Triclinic MgPb3Ga4O10 from first principles

This crystal was modelled from Ca2Ga2O5 (Ima2) by replacing 75% of the Ca by Pb in an ordered pattern, then replacing Ca by Mg.

Method
We optimised the atoms and lattice with plane-wave PBEsol in our DFT code. We then ran G0W0@r2SCAN (VASP) on the result.

Computing times, on virtual CPUs of a shared AMD EPYC server
Method | k-points | One run
PBEsol (our DFT code) | 4×4×3 | 1.7 min on 1 CPU
r2SCAN (our DFT code) | 4×4×3 | 69 s on 1 CPU
MS-B86bl (VASP) | 4×4×3 | not given
CAM-B3LYP (VASP) | 2×2×2 | not given
HSE06 (VASP) | 2×2×2 | not given
G0W0@r2SCAN (VASP) | 2×2×2 | not given
One run is the wall time to compute the 18-atom cell from scratch, at fixed geometry with those k-points, plus any analysis of its bands, orbitals and charges, which differs between methods.

An atom moved by 1.1 Å as the cell relaxed, so its bonds may not be those that it was built with. The G0W0@r2SCAN gap is rough, as its basis and k-mesh aren't fully converged. Spin-orbit coupling is left out of the properties listed below, though the crystal holds Pb.

Structure
The crystal is triclinic (P1). Its primitive cell in extended XYZ format, in Å:
18
Lattice="-0.0307 0.0349 5.3924 -0.0457 6.0448 0.0366 -8.1036 3.0987 2.7531" pbc="T T T"
O -4.25 7.109 4.669
O -2.972 2.312 1.95
O -0.485 3.909 1.229
O -0.254 0.93 1.09
O -0.319 2.05 3.781
O -0.14 5.088 3.911
O -5.394 3.593 5.998
O -2.41 5.643 2.754
O -2.427 3.223 4.764
O -5.405 6.624 2.036
Pb -6.388 2.615 2.538
Pb -2.003 5.424 5.562
Pb -6.115 5.747 5.467
Mg -1.577 3.591 2.922
Ga -0.645 0.465 2.838
Ga -0.808 2.494 5.555
Ga -3.785 6.9 2.881
Ga -3.913 2.572 5.691

Properties
Property | PBEsol | G0W0@r2SCAN
Band gap (eV) | 2.74 | 4.30
Formation energy (eV/atom) | −1.672 | n/a
Volume per atom (Å³) | 14.60 | n/a
Mean static permittivity | 15.6 | n/a

In PBEsol the gap is indirect; the valence edge is mainly O p and Pb s. CAM-B3LYP typically makes a semiconductor's gap 2.5 eV too wide. The hybrid CAM-B3LYP in the program VASP disagrees on the band gap, giving 6.93 eV.

Stability
At 0 K, PBEsol finds no imaginary vibration at the zone centre.